Trigonal CdCrSeTe from first principles

This crystal was modelled from CdMnSeTe (R3m; itself made from CdMnTe2 by substitution) by replacing Mn by Cr.

Structure relaxed by PBEsol in the program VASP. Relaxed separately: the machine-learned potential PET-OMat-S.

Computing times, on virtual CPUs of a shared server
Method | k-points | One run
PBEsol (VASP) | 11×11×11 | 4.4 min on 2 CPUs
PET-OMat-S | n/a | under 1 s on 1 CPU
One run is the wall time to compute the 4-atom cell from scratch, at fixed geometry with those k-points, plus any analysis of its bands, orbitals and charges, which differs between methods.

The density of states is a broadened average over interpolated bands, and can be 20% or more from the value at the Fermi level itself. The Fermi velocity is from interpolated bands, which at times puts it 10 to 20% too low. Bulk CdCrSeTe was computed with parallel spins. At its relaxed geometry under PBEsol, the lower of two antiparallel starts ends about 45 meV per magnetic atom higher, and no other order was tried.

The crystal is trigonal (R3m). Its primitive cell in JSON:
{"lattice_angstrom": [[0.0, -2.1709, 3.76], [0.0, -2.1709, -3.76], [6.8559, 2.1709, -1.2533]], "species": ["Cr", "Se", "Cd", "Te"], "fractional": [[0.0237, 0.5119, 0.5356], [0.728, 0.864, 0.592], [0.9841, 0.992, 0.9761], [0.7642, 0.3821, 0.1463]]}

At 0 K, PET-OMat-S finds no imaginary vibration in a supercell of 16 atoms.

Property | PBEsol | PET-OMat-S
Formation energy (eV/atom) | −0.104 | −0.225
Spin moment per atom (μB) | 1.00 | n/a
Volume per atom (Å³) | 27.98 | 29.71
Bulk modulus (GPa) | n/a | 41
Density of states at E_F (states/eV per atom) | 0.50 | n/a
Mean Fermi velocity (10⁵ m/s) | 3.1 | n/a

It has no band gap in PBEsol, and the states at the Fermi level are mainly Cr d.